Co2Os (C2/c)

Co2Os was derived from Os (P63/mmc) by replacing 66.7% of the Os by Co in an ordered pattern.

How was it computed?
We optimised the atoms and lattice with plane-wave PBEsol in VASP, keeping the symmetry. For comparison we relaxed it with the machine-learned potential PET-OMat-S.

Computing times, on virtual CPUs of a shared server
Method | k-points | One run
PBEsol (VASP) | 9×9×9 | 3.3 min on 2 CPUs
SCAN (VASP) | 9×9×9 | 6.6 min on 6 CPUs
PET-OMat-S | n/a | under 1 s on 1 CPU
One run is the wall time to compute the 6-atom cell from scratch, at fixed geometry with those k-points, plus any analysis of its bands, orbitals and charges, which differs between methods.

The properties listed below are for a state with no moment on Co. The plasma energy is the unscreened one, from the bands' slopes on the Fermi surface, which was sampled on a fine grid of its own, and not on the k-mesh. It is not the plasmon's energy, which is shifted by transitions between bands. Among metals that have been measured, Drude fits to optical data mostly come within 10% of such values for simple and noble metals. They are up to about 40% lower for transition metals and their compounds, and lower still for strongly correlated ones. The mean over directions is a root mean square. Spin-orbit coupling can matter with Os: in tests on metals with 5d elements, it lowered the plasma energy by 5% typically and 17% at most. The product ρλ of resistivity and mean free path follows from the Fermi surface alone, which was sampled on a fine grid of its own, and not on the k-mesh. It assumes one mean free path λ for all electrons, and gives neither ρ nor λ by itself. The smaller it is, the less resistivity a thin film's or wire's surfaces add. As a guide to real films it is rough: among metals that have been measured, fits to resistivity against thickness match it for some, and are larger for most, at times tenfold. The mean over directions is a harmonic one. Spin-orbit coupling can matter with Os: in tests on W and Pt, it raised ρλ by 10 to 25%.

Where are the atoms?
The crystal is monoclinic (C2/c). Its primitive cell in fractional coordinates:
a, b, c = 4.375, 4.366, 4.772 Å; α, β, γ = 115.9°, 117.29°, 59.93°
Co 0.4206 0.7435 0.2481
Co 0.7494 0.0898 0.2519
Co 0.584 0.2435 0.7481
Co 0.9127 0.5898 0.7519
Os 0.0738 0.4167 0.25
Os 0.2595 0.9167 0.75

What is known of its stability?
At 0 K, PET-OMat-S finds no imaginary vibration in a supercell of 48 atoms. In PBEsol it is unstable against its elements.

What does the calculation predict?
Property | Method and value
Formation energy (eV/atom) | PBEsol gives 0.045, PET-OMat-S gives 0.073
Volume per atom (Å³) | PBEsol gives 11.25, PET-OMat-S gives 11.74
Drude plasma energy (mean over directions), in eV | PBEsol gives 3.62
Resistivity times mean free path, ρλ (mean over directions), in 10⁻¹⁶ Ω m² | PBEsol gives 9.66

It has no band gap in PBEsol, and the states at the Fermi level are mainly Co d.